Sc4CSe3 (Cmmm)

The starting structure is a calculated one from the Alexandria database (agm006079651).

The geometry is from r2SCAN (500 eV cutoff) under symmetry constraints. Values from the hybrid HSE06, PBEsol and the machine-learned potential PET-MAD-S 1.6 follow a separate relaxation.

Computing times, on virtual CPUs of a shared AMD EPYC server
Method | k-points | One run
r2SCAN | 6×6×10 | 60 s on 1 CPU
PBEsol | 6×6×10 | 40 s on 1 CPU
r2SCAN (second run) | 6×6×10 | 60 s on 1 CPU
HSE06 | 5×5×8 | 58 s on 4 CPUs
HISS | 5×5×8 | 60 s on 4 CPUs
PET-MAD-S 1.6 | n/a | under 1 s on 1 CPU
One run is the wall time to compute the 8-atom cell from scratch, at fixed geometry with those k-points, plus any analysis of its bands, orbitals and charges, which differs between methods.

The formation energy's elemental references include diamond-cubic C. HSE06 tends to make a metal's bands too wide and its moments too large, so a GGA is often nearer to measurement. The density of states is a broadened average over interpolated bands, and can be 20% or more from the value at the Fermi level itself.

The crystal is orthorhombic (Cmmm). Its primitive cell in extended XYZ format, in Å:
8
Lattice="3.7917 -5.3112 0 3.7917 5.3112 0 0 0 3.6659" pbc="T T T"
C 3.792 0 1.833
Sc 2.224 0 0
Sc 5.36 0 0
Sc 3.792 -2.306 1.833
Sc 3.792 2.306 1.833
Se 0 0 1.833
Se 1.896 2.656 0
Se 1.896 -2.656 0

At 0 K, PBEsol finds no imaginary vibration at the zone centre.

Property | r2SCAN | HSE06 | PBEsol | PET-MAD-S 1.6
Formation energy (eV/atom) | −1.644 | −1.589 | −1.478 | −1.631
Volume per atom (Å³) | 18.46 | 18.32 | 17.84 | 18.54
Bulk modulus (GPa) | 99 | 99 | 102 | 89
Density of states within 0.4 eV of E_F (states/eV per atom) | 0.35 | 0.27 | 0.35 | n/a
Shear modulus (GPa) | 68 | 68 | 68 | 61
Debye temperature from elasticity (K) | 468 | 468 | 465 | 445

It has no band gap in r2SCAN, and the states at the Fermi level are mainly Sc d. It has none in HSE06 or HISS either.